Relaxed structures: Zn4Te2SSe

The S and Se atoms of Zn4Te2SSe were arranged in different patterns on the sites that they share. All patterns used one cell of 24 atoms with 6 of these sites, and the atoms and the lattice relaxed.

Zn4Te2SSe (C2), Amm2 order, relaxed in PBEsol (GPAW):
{"group": "C2", "cell": {"a": 8.185, "b": 11.519, "c": 4.091, "beta": 90.09}, "sites": [["S", "2b", 0, 0.3761, 0.5], ["Se", "2b", 0, 0.8735, 0.5], ["Te", "4c", 0.2495, 0.6251, 0], ["Zn", "2a", 0, 0.4852, 0], ["Zn", "2a", 0, 0.9904, 0], ["Zn", "4c", 0.241, 0.2623, 0.5]]}

Zn4Te2SSe (C2), Amm2 order, relaxed in AM05 (VASP):
{"group": "C2", "cell": {"a": 8.224, "b": 11.585, "c": 4.111, "beta": 90.08}, "sites": [["S", "2b", 0, 0.3762, 0.5], ["Se", "2b", 0, 0.8734, 0.5], ["Te", "4c", 0.2499, 0.6251, 0.0003], ["Zn", "2a", 0, 0.4856, 0], ["Zn", "2a", 0, 0.9901, 0], ["Zn", "4c", 0.2408, 0.2623, 0.4996]]}

Zn4Te2SSe (C2), C2 order, relaxed in AM05 (VASP):
{"group": "C2", "cell": {"a": 11.636, "b": 11.587, "c": 9.183, "beta": 108.46}, "sites": [["S", "2b", 0, 0.9591, 0.5], ["S", "4c", 0.1633, 0.9582, 0.1697], ["Se", "2b", 0, 0.4574, 0.5], ["Se", "4c", 0.1697, 0.4586, 0.1635], ["Te", "4c", 0.0836, 0.7107, 0.834], ["Te", "4c", 0.0836, 0.2061, 0.8328], ["Te", "4c", 0.2497, 0.2084, 0.4988], ["Zn", "2a", 0, 0.3413, 0], ["Zn", "2a", 0, 0.8497, 0], ["Zn", "4c", 0.0825, 0.0682, 0.3355], ["Zn", "4c", 0.0838, 0.5743, 0.3311], ["Zn", "4c", 0.1603, 0.8466, 0.6607], ["Zn", "4c", 0.1735, 0.3449, 0.6728], ["Zn", "4c", 0.2458, 0.071, 0.0107]]}
